Relaxed structures: BiInO3

In BiInO3, every Bi atom was replaced by P, As or Sb. Each began in the structure of BiInO3, and the atoms and the lattice relaxed within its symmetry.

BiInO3 (Pnma), relaxed in r2SCAN (VASP):
{"group": "Pnma", "cell": {"a": 6.046, "b": 8.132, "c": 5.611}, "sites": [["Bi", "4c", 0.0426, 0.25, 0.4882], ["In", "4a", 0, 0, 0], ["O", "4c", 0.0462, 0.75, 0.1327], ["O", "8d", 0.1841, 0.5575, 0.6704]]}

BiInO3 (Pnma), relaxed in GAM (VASP):
{"group": "Pnma", "cell": {"a": 6.12, "b": 8.322, "c": 5.728}, "sites": [["Bi", "4c", 0.0354, 0.25, 0.4903], ["In", "4a", 0, 0, 0], ["O", "4c", 0.0487, 0.75, 0.132], ["O", "8d", 0.1856, 0.56, 0.6726]]}

BiInO3 (Pnma), relaxed in PBEsol+D3 (SIESTA):
{"group": "Pnma", "cell": {"a": 6.061, "b": 8.078, "c": 5.632}, "sites": [["Bi", "4c", 0.0541, 0.25, 0.488], ["In", "4a", 0, 0, 0], ["O", "4c", 0.0517, 0.75, 0.13], ["O", "8d", 0.1839, 0.5553, 0.6735]]}

PInO3 (Pnma), relaxed in PBEsol (VASP):
{"group": "Pnma", "cell": {"a": 6.29, "b": 7.8, "c": 4.923}, "sites": [["In", "4a", 0, 0, 0], ["O", "4c", 0.0683, 0.75, 0.1975], ["O", "8d", 0.1842, 0.5833, 0.6178], ["P", "4c", 0.0449, 0.75, 0.5289]]}

PInO3 (Pnma), relaxed in GAM (VASP):
{"group": "Pnma", "cell": {"a": 6.481, "b": 7.969, "c": 5.02}, "sites": [["In", "4a", 0, 0, 0], ["O", "4c", 0.0691, 0.75, 0.2028], ["O", "8d", 0.1915, 0.587, 0.6123], ["P", "4c", 0.0601, 0.75, 0.5266]]}

AsInO3 (Pnma), relaxed in PBEsol (VASP):
{"group": "Pnma", "cell": {"a": 6.089, "b": 7.879, "c": 5.196}, "sites": [["As", "4c", 0.0042, 0.75, 0.5206], ["In", "4a", 0, 0, 0], ["O", "4c", 0.0656, 0.75, 0.1773], ["O", "8d", 0.1785, 0.5749, 0.6369]]}

AsInO3 (Pnma), relaxed in GAM (VASP):
{"group": "Pnma", "cell": {"a": 6.245, "b": 8.125, "c": 5.272}, "sites": [["As", "4c", 0.0208, 0.75, 0.5193], ["In", "4a", 0, 0, 0], ["O", "4c", 0.0648, 0.75, 0.1791], ["O", "8d", 0.1843, 0.5785, 0.6325]]}

SbInO3 (Pnma), relaxed in PBEsol (VASP):
{"group": "Pnma", "cell": {"a": 6.115, "b": 7.939, "c": 5.478}, "sites": [["In", "4a", 0, 0, 0], ["O", "4c", 0.0495, 0.75, 0.1567], ["O", "8d", 0.1786, 0.5616, 0.648], ["Sb", "4c", 0.0266, 0.25, 0.4831]]}

SbInO3 (Pnma), relaxed in GAM (VASP):
{"group": "Pnma", "cell": {"a": 6.264, "b": 8.229, "c": 5.572}, "sites": [["In", "4a", 0, 0, 0], ["O", "4c", 0.0499, 0.75, 0.1593], ["O", "8d", 0.1862, 0.5678, 0.6426], ["Sb", "4c", 0.0028, 0.25, 0.4848]]}

SbInO3 (Pnma), relaxed in PBEsol+D3 (SIESTA):
{"group": "Pnma", "cell": {"a": 6.117, "b": 7.905, "c": 5.519}, "sites": [["In", "4a", 0, 0, 0], ["O", "4c", 0.0557, 0.75, 0.1538], ["O", "8d", 0.1764, 0.5574, 0.6529], ["Sb", "4c", 0.0383, 0.25, 0.4852]]}
